Zn2Cl3Br (P3m1)

Zn2Cl3Br was modelled from Mg2Cl3Br (P3m1; itself made from MgCl2 by substitution) by replacing Mg by Zn.

Our DFT code relaxed the cell in PBE+D3(BJ), with our DFT code's soft PAW datasets, plane waves to 420 eV, Gaussian smearing of 0.02 eV. That geometry also served for the hybrid HSE06@PBE (GPAW). A copy was also relaxed with the machine-learned potential PET-MAD-S 1.6+D3(BJ).

The formation energy's elemental references include the Br2 molecule.

{"space_group": "P3m1 (No. 156)", "abc_angstrom": [3.608, 3.608, 11.856], "angles": [90, 90, 120], "sites": [["Zn", "1b", 0.3333, 0.6667, 0.0087], ["Zn", "1b", 0.3333, 0.6667, 0.496], ["Cl", "1c", 0.6667, 0.3333, 0.1232], ["Cl", "1a", 0, 0, 0.3824], ["Cl", "1c", 0.6667, 0.3333, 0.6103], ["Br", "1a", 0, 0, 0.8794]]}

At 0 K, PBE+D3(BJ) finds a vibration that is very soft or unstable.

Band gap (eV): PBE+D3(BJ) gives 3.22, HSE06@PBE gives 4.43
Formation energy (eV/atom): PBE+D3(BJ) gives −1.143, PET-MAD-S 1.6+D3(BJ) gives −1.335
Volume per atom (Å³): PBE+D3(BJ) gives 22.27, PET-MAD-S 1.6+D3(BJ) gives 21.89
Bulk modulus (GPa): PBE+D3(BJ) gives 24, PET-MAD-S 1.6+D3(BJ) gives 27
Harmonic-mean electron mass (m_e): PBE+D3(BJ) gives 0.347
Harmonic-mean hole mass (m_e): PBE+D3(BJ) gives 0.81

In PBE+D3(BJ) the gap is direct; the valence edge is mainly Br p; the conduction edge is mainly Zn s and Cl s.

Computing times, on virtual CPUs of a shared Intel Xeon (Granite Rapids) server
Method | k-points | One run
PBE+D3(BJ) (our DFT code) | 8×8×2 | not given
GLLB-SC (GPAW) | 8×8×2 | 2.3 min on 1 CPU
HSE06@PBE (GPAW) | 5×5×1 | 45 s on 2 CPUs
PET-MAD-S 1.6+D3(BJ) | n/a | under 1 s on 1 CPU
One run is the wall time to compute the 6-atom cell from scratch, at fixed geometry with those k-points, plus any analysis of its bands, orbitals and charges, which differs between methods.